Relaxed structures: WVS2Se2

Biaxial strain was applied to WVS2Se2 in the (0001) plane. Positive strain is tensile. The atoms and the rest of the lattice relaxed, so that the only stress is the imposed one.

WVS2Se2 (P3m1), spin-polarized, relaxed in rev-vdW-DF2 (VASP):
{"group": "P3m1", "cell": {"a": 3.238, "c": 12.462}, "sites": [["S", "1b", "1/3", "2/3", 0.3767], ["S", "1c", "2/3", "1/3", 0.8717], ["Se", "1b", "1/3", "2/3", 0.1151], ["Se", "1c", "2/3", "1/3", 0.6252], ["V", "1b", "1/3", "2/3", 0.7581], ["W", "1c", "2/3", "1/3", 0.2532]]}

WVS2Se2 (P3m1), -1.2% biaxial strain in the (0001) plane, spin-polarized, relaxed in rev-vdW-DF2 (VASP):
{"group": "P3m1", "cell": {"a": 3.199, "c": 12.53}, "sites": [["S", "1b", "1/3", "2/3", 0.3769], ["S", "1c", "2/3", "1/3", 0.8723], ["Se", "1b", "1/3", "2/3", 0.1143], ["Se", "1c", "2/3", "1/3", 0.6252], ["V", "1b", "1/3", "2/3", 0.7583], ["W", "1c", "2/3", "1/3", 0.2529]]}

WVS2Se2 (P3m1), +1.2% biaxial strain in the (0001) plane, spin-polarized, relaxed in rev-vdW-DF2 (VASP):
{"group": "P3m1", "cell": {"a": 3.276, "c": 12.4}, "sites": [["S", "1b", "1/3", "2/3", 0.3764], ["S", "1c", "2/3", "1/3", 0.8712], ["Se", "1b", "1/3", "2/3", 0.1158], ["Se", "1c", "2/3", "1/3", 0.6252], ["V", "1b", "1/3", "2/3", 0.758], ["W", "1c", "2/3", "1/3", 0.2535]]}

WVS2Se2 (P3m1), +2.4% biaxial strain in the (0001) plane, spin-polarized, relaxed in rev-vdW-DF2 (VASP):
{"group": "P3m1", "cell": {"a": 3.315, "c": 12.333}, "sites": [["S", "1b", "1/3", "2/3", 0.376], ["S", "1c", "2/3", "1/3", 0.8709], ["Se", "1b", "1/3", "2/3", 0.1162], ["Se", "1c", "2/3", "1/3", 0.6253], ["V", "1b", "1/3", "2/3", 0.758], ["W", "1c", "2/3", "1/3", 0.2537]]}

WVS2Se2 (P3m1), +2.4% biaxial strain in the (0001) plane, other dimensions held, spin-polarized, relaxed in rev-vdW-DF2 (VASP):
{"group": "P3m1", "cell": {"a": 3.315, "c": 12.463}, "sites": [["S", "1b", "1/3", "2/3", 0.3746], ["S", "1c", "2/3", "1/3", 0.87], ["Se", "1b", "1/3", "2/3", 0.1173], ["Se", "1c", "2/3", "1/3", 0.6266], ["V", "1b", "1/3", "2/3", 0.7581], ["W", "1c", "2/3", "1/3", 0.2534]]}
